Relaxed structures: NbPd3

In NbPd3, one Nb atom in 9 was replaced by Cd, In or Pb. All runs used one cell of 36 atoms, in which the atoms and the lattice relaxed.

Cd substituting for Nb in NbPd3 (I4/mmm), 1 in 9, relaxed in r2SCAN:
{"group": "I4/mmm", "cell": {"a": 11.75, "c": 8.0}, "sites": [["Cd", "2a", 0, 0, 0], ["Nb", "8h", 0.1677, 0.1677, 0.5], ["Nb", "8i", 0, 0.3319, 0], ["Pd", "2b", 0, 0, 0.5], ["Pd", "4d", 0, 0.5, 0.25], ["Pd", "8h", 0.1699, 0.1699, 0], ["Pd", "8j", 0, 0.3353, 0.5], ["Pd", "16k", 0.1664, 0.3336, 0.25], ["Pd", "16n", 0, 0.1684, 0.2562]]}

Cd substituting for Nb in NbPd3 (I4/mmm), 1 in 9, relaxed in PBEsol:
{"group": "I4/mmm", "cell": {"a": 11.676, "c": 7.939}, "sites": [["Cd", "2a", 0, 0, 0], ["Nb", "8h", 0.1676, 0.1676, 0.5], ["Nb", "8i", 0, 0.3318, 0], ["Pd", "2b", 0, 0, 0.5], ["Pd", "4d", 0, 0.5, 0.25], ["Pd", "8h", 0.1698, 0.1698, 0], ["Pd", "8j", 0, 0.335, 0.5], ["Pd", "16k", 0.1664, 0.3336, 0.25], ["Pd", "16n", 0, 0.1683, 0.2558]]}

Cd substituting for Nb in NbPd3 (I4/mmm), 1 in 9, relaxed in HSE06:
{"group": "I4/mmm", "cell": {"a": 11.709, "c": 7.993}, "sites": [["Cd", "2a", 0, 0, 0], ["Nb", "8h", 0.1678, 0.1678, 0.5], ["Nb", "8i", 0, 0.3318, 0], ["Pd", "2b", 0, 0, 0.5], ["Pd", "4d", 0, 0.5, 0.25], ["Pd", "8h", 0.1703, 0.1703, 0], ["Pd", "8j", 0, 0.3359, 0.5], ["Pd", "16k", 0.1664, 0.3336, 0.25], ["Pd", "16n", 0, 0.1687, 0.2569]]}

In substituting for Nb in NbPd3 (I4/mmm), 1 in 9, relaxed in r2SCAN:
{"group": "I4/mmm", "cell": {"a": 11.75, "c": 8.002}, "sites": [["In", "2a", 0, 0, 0], ["Nb", "8h", 0.1677, 0.1677, 0.5], ["Nb", "8i", 0, 0.3325, 0], ["Pd", "2b", 0, 0, 0.5], ["Pd", "4d", 0, 0.5, 0.25], ["Pd", "8h", 0.1699, 0.1699, 0], ["Pd", "8j", 0, 0.3346, 0.5], ["Pd", "16k", 0.1664, 0.3336, 0.25], ["Pd", "16n", 0, 0.1682, 0.255]]}

In substituting for Nb in NbPd3 (I4/mmm), 1 in 9, relaxed in PBEsol:
{"group": "I4/mmm", "cell": {"a": 11.677, "c": 7.943}, "sites": [["In", "2a", 0, 0, 0], ["Nb", "8h", 0.1675, 0.1675, 0.5], ["Nb", "8i", 0, 0.3324, 0], ["Pd", "2b", 0, 0, 0.5], ["Pd", "4d", 0, 0.5, 0.25], ["Pd", "8h", 0.1699, 0.1699, 0], ["Pd", "8j", 0, 0.3345, 0.5], ["Pd", "16k", 0.1664, 0.3336, 0.25], ["Pd", "16n", 0, 0.1682, 0.2549]]}

In substituting for Nb in NbPd3 (I4/mmm), 1 in 9, relaxed in HSE06:
{"group": "I4/mmm", "cell": {"a": 11.708, "c": 7.992}, "sites": [["In", "2a", 0, 0, 0], ["Nb", "8h", 0.1677, 0.1677, 0.5], ["Nb", "8i", 0, 0.3323, 0], ["Pd", "2b", 0, 0, 0.5], ["Pd", "4d", 0, 0.5, 0.25], ["Pd", "8h", 0.1703, 0.1703, 0], ["Pd", "8j", 0, 0.3351, 0.5], ["Pd", "16k", 0.1664, 0.3336, 0.25], ["Pd", "16n", 0, 0.1684, 0.2554]]}

Pb substituting for Nb in NbPd3 (I4/mmm), 1 in 9, relaxed in r2SCAN:
{"group": "I4/mmm", "cell": {"a": 11.768, "c": 8.028}, "sites": [["Nb", "8h", 0.1678, 0.1678, 0.5], ["Nb", "8i", 0, 0.3334, 0], ["Pb", "2a", 0, 0, 0], ["Pd", "2b", 0, 0, 0.5], ["Pd", "4d", 0, 0.5, 0.25], ["Pd", "8h", 0.1714, 0.1714, 0], ["Pd", "8j", 0, 0.3352, 0.5], ["Pd", "16k", 0.1663, 0.3337, 0.25], ["Pd", "16n", 0, 0.1691, 0.257]]}

Pb substituting for Nb in NbPd3 (I4/mmm), 1 in 9, relaxed in PBEsol:
{"group": "I4/mmm", "cell": {"a": 11.693, "c": 7.97}, "sites": [["Nb", "8h", 0.1677, 0.1677, 0.5], ["Nb", "8i", 0, 0.3332, 0], ["Pb", "2a", 0, 0, 0], ["Pd", "2b", 0, 0, 0.5], ["Pd", "4d", 0, 0.5, 0.25], ["Pd", "8h", 0.1713, 0.1713, 0], ["Pd", "8j", 0, 0.3349, 0.5], ["Pd", "16k", 0.1663, 0.3337, 0.25], ["Pd", "16n", 0, 0.1691, 0.2567]]}

Pb substituting for Nb in NbPd3 (I4/mmm), 1 in 9, relaxed in HSE06:
{"group": "I4/mmm", "cell": {"a": 11.724, "c": 8.014}, "sites": [["Nb", "8h", 0.1678, 0.1678, 0.5], ["Nb", "8i", 0, 0.3333, 0], ["Pb", "2a", 0, 0, 0], ["Pd", "2b", 0, 0, 0.5], ["Pd", "4d", 0, 0.5, 0.25], ["Pd", "8h", 0.1714, 0.1714, 0], ["Pd", "8j", 0, 0.3355, 0.5], ["Pd", "16k", 0.1663, 0.3337, 0.25], ["Pd", "16n", 0, 0.169, 0.2571]]}
